Relaxed structures: Ru

Films of Ru with (0001) faces were cut to different thicknesses. Each has the bulk's composition, and bare surfaces. The in-plane lattice was held at the bulk's, and all atoms relaxed.

Ru (P63/mmc), relaxed in PBEsol (CP2K):
{"group": "P6_3/mmc", "cell": {"a": 2.702, "c": 4.269}, "sites": [["Ru", "2c", "1/3", "2/3", 0.25]]}

The (0001) surface of Ru (P63/mmc), 4.3 Å film, relaxed in r2SCAN+rVV10 (VASP):
2
Lattice="2.6974 0 0 -1.3487 2.3361 0 0 0 15.1475" pbc="T T F"
Ru 1.349 0.779 6.595
Ru 0 1.557 8.553

The (0001) surface of Ru (P63/mmc), 8.6 Å film, relaxed in r2SCAN+rVV10 (VASP):
4
Lattice="2.6974 0 0 -1.3487 2.3361 0 0 0 19.4425" pbc="T T F"
Ru 1.349 0.779 6.593
Ru 0 1.557 8.652
Ru 1.349 0.779 10.791
Ru 0 1.557 12.849

The (0001) surface of Ru (P63/mmc), 8.6 Å film, relaxed in PBEsol (CP2K):
4
Lattice="2.7015 0 0 -1.3508 2.3396 0 0 0 19.4425" pbc="T T F"
Ru 1.351 0.78 6.583
Ru 0 1.56 8.651
Ru 1.351 0.78 10.792
Ru 0 1.56 12.859

The (0001) surface of Ru (P63/mmc), 12.9 Å film, relaxed in r2SCAN+rVV10 (VASP):
6
Lattice="2.6974 0 0 -1.3487 2.3361 0 0 0 23.7375" pbc="T T F"
Ru 1.349 0.779 6.616
Ru 0 1.557 8.659
Ru 1.349 0.779 10.786
Ru 0 1.557 12.951
Ru 1.349 0.779 15.078
Ru 0 1.557 17.121

The (0001) surface of Ru (P63/mmc), 12.9 Å film, relaxed in PBEsol (CP2K):
6
Lattice="2.7015 0 0 -1.3508 2.3396 0 0 0 23.7375" pbc="T T F"
Ru 1.351 0.78 6.603
Ru 0 1.56 8.655
Ru 1.351 0.78 10.785
Ru 0 1.56 12.952
Ru 1.351 0.78 15.082
Ru 0 1.56 17.134

The (0001) surface of Ru (P63/mmc), 17.2 Å film, relaxed in PBE (Quantum ESPRESSO):
8
Lattice="2.7211 0 0 -1.3606 2.3566 0 0 0 28.0324" pbc="T T F"
Ru 1.361 0.786 6.562
Ru 0 1.571 8.63
Ru 1.361 0.786 10.783
Ru 0 1.571 12.944
Ru 1.361 0.786 15.088
Ru 0 1.571 17.25
Ru 1.361 0.786 19.403
Ru 0 1.571 21.47

The (0001) surface of Ru (P63/mmc), 17.2 Å film, relaxed in r2SCAN+rVV10 (VASP):
8
Lattice="2.6974 0 0 -1.3487 2.3361 0 0 0 28.0324" pbc="T T F"
Ru 1.349 0.779 6.631
Ru 0 1.557 8.679
Ru 1.349 0.779 10.812
Ru 0 1.557 12.954
Ru 1.349 0.779 15.078
Ru 0 1.557 17.22
Ru 1.349 0.779 19.353
Ru 0 1.557 21.401

The (0001) surface of Ru (P63/mmc), 17.2 Å film, relaxed in PBEsol (CP2K):
8
Lattice="2.7015 0 0 -1.3508 2.3396 0 0 0 28.0324" pbc="T T F"
Ru 1.351 0.78 6.611
Ru 0 1.56 8.667
Ru 1.351 0.78 10.805
Ru 0 1.56 12.951
Ru 1.351 0.78 15.081
Ru 0 1.56 17.228
Ru 1.351 0.78 19.365
Ru 0 1.56 21.421
